Relaxed structures: LiCuO2

The crystal structure of LiCuO2 was changed from C2/m to P3m1, Cmcm or R-3m. The composition was held, and the atoms and the lattice relaxed within each structure's symmetry.

LiCuO2 (P3m1), relaxed in PBEsol (Quantum ESPRESSO):
{"group": "P3m1", "cell": {"a": 2.957, "c": 4.964}, "sites": [["Cu", "1b", "1/3", "2/3", 0.0327], ["Li", "1a", 0, 0, 0.5958], ["O", "1a", 0, 0, 0.2173], ["O", "1c", "2/3", "1/3", 0.8032]]}

LiCuO2 (Cmcm), unstable to distortion according to a learned potential, relaxed in PBEsol (Quantum ESPRESSO):
{"group": "Cmcm", "cell": {"a": 3.19, "b": 10.035, "c": 5.215}, "sites": [["Cu", "4c", 0, 0.0039, 0.25], ["Li", "4c", 0, 0.2816, 0.25], ["O", "8f", 0, 0.1256, 0.5079]]}

LiCuO2 (R-3m), spin-polarized, not the ground state, relaxed in PBEsol (Quantum ESPRESSO):
{"group": "R-3m", "cell": {"a": 2.901, "c": 14.141}, "sites": [["Cu", "3a", 0, 0, 0], ["Li", "3b", 0, 0, 0.5], ["O", "6c", 0, 0, 0.2565]]}
